Monoclinic TaNbAs2 from first principles

TaNbAs2 was built from NbP (I41md) by replacing 50% of the Nb by Ta in an ordered pattern, then replacing P by As.

Method
r2SCAN: meta-GGA DFT (VASP), gave the structure
PBEsol: plane-wave DFT (VASP), relaxed for itself
PET-MAD-S 1.6: machine-learned potential, relaxed for itself
LAK: meta-GGA DFT (VASP), relaxed for itself

Computing times, on virtual CPUs of a shared AMD EPYC server
Method | k-points | One run
r2SCAN (VASP) | 5×5×5 | not given
r2SCAN (GPAW) | 5×5×5 | 8.4 min on 8 CPUs
PBEsol (VASP) | 5×5×5 | not given
LAK (VASP) | 5×5×5 | not given
LMBJ (VASP) | 5×5×5 | not given
PET-MAD-S 1.6 | n/a | under 1 s on 1 CPU
One run is the wall time to compute the 8-atom cell from scratch, at fixed geometry with those k-points, plus any analysis of its bands, orbitals and charges, which differs between methods.

Properties
Formation energy (eV/atom): r2SCAN gives −0.717, PBEsol gives −0.677, PET-MAD-S 1.6 gives −0.708, LAK gives −0.610
Volume per atom (Å³): r2SCAN gives 17.48, PBEsol gives 17.12, PET-MAD-S 1.6 gives 17.47, LAK gives 18.05
Bulk modulus (GPa): PET-MAD-S 1.6 gives 157

It has no band gap in r2SCAN.

Stability
At 0 K, PET-MAD-S 1.6 finds no imaginary vibration in a supercell of 64 atoms.

Structure
data_TaNbAs2
_symmetry_space_group_name_H-M 'Pc'
_symmetry_Int_Tables_number 7
_cell_length_a 4.882
_cell_length_b 4.883
_cell_length_c 6.354
_cell_angle_alpha 90
_cell_angle_beta 112.59
_cell_angle_gamma 90
loop_
_atom_site_label
_atom_site_fract_x
_atom_site_fract_y
_atom_site_fract_z
As1 0.9162 0.3751 0.335
As2 0.4188 0.125 0.835
Ta1 0.4982 0.3754 0.499
Nb1 0.0015 0.1254 0.0005

Ta has 6 As at 2.62 to 2.63 Å; Nb has 6 As at 2.61 to 2.63 Å.